Computed properties of Ni5Si2 (C2/c)

Ni5Si2 was modelled from Pd5Si2 (C2/c) by replacing Pd by Ni.

We optimised the atoms and lattice with plane-wave r2SCAN in VASP, keeping the symmetry. For comparison we relaxed it with PBEsol (VASP), the machine-learned potential MACE-MPA-0 and optPBE-vdW (VASP).

Computing times, on virtual CPUs of a shared Intel Xeon server
Method | k-points | One run
r2SCAN (VASP) | 6×6×6 | not given
r2SCAN (GPAW) | 6×6×6 | 14 min on 8 CPUs
PBEsol (VASP) | 6×6×6 | not given
optPBE-vdW (VASP) | 6×6×6 | not given
MACE-MPA-0 | n/a | under 1 s on 1 CPU
One run is the wall time to compute the 14-atom cell from scratch, at fixed geometry with those k-points, plus any analysis of its bands, orbitals and charges, which differs between methods.

To within 0.02 Å, the relaxed crystal has the higher symmetry Cccm. In a test of crystals so near a higher symmetry, about one in twenty had stopped over 1 meV per atom short of its minimum. The properties listed below are for a state with no moment on Ni. optPBE-vdW is a nonlocal van der Waals functional whose exchange was fitted to molecular dimers. The density of states is a broadened average over interpolated bands, and can be 20% or more from the value at the Fermi level itself.

Monoclinic, C2/c (No. 15), with a = 11.019 Å, b = 5.661 Å, c = 4.863 Å, β = 90.0°
Si 8f (0.1171, 0.734, 0.000)
Ni 4e (0, 0, 1/4), 8f (0.4071, 0.161, 0.000), 8f (0.2292, 0.000, 0.250)

At 0 K, PBEsol finds no imaginary vibration at the zone centre.

Property | r2SCAN | PBEsol | MACE-MPA-0 | optPBE-vdW
Formation energy (eV/atom) | −0.440 | −0.523 | −0.452 | −0.397
Volume per atom (Å³) | 10.83 | 10.78 | 11.11 | 11.35
Bulk modulus (GPa) | n/a | 221 | 188 | n/a
Density of states within 0.4 eV of E_F (states/eV per atom) | 0.56 | 0.60 | n/a | 0.63
Shear modulus (GPa) | n/a | 55 | 32 | n/a
Debye temperature from elasticity (K) | n/a | 405 | 314 | n/a
Highest phonon at Γ (cm⁻¹) | n/a | 422 | 373 | n/a

It has no band gap in r2SCAN, and the states at the Fermi level are mainly Ni d.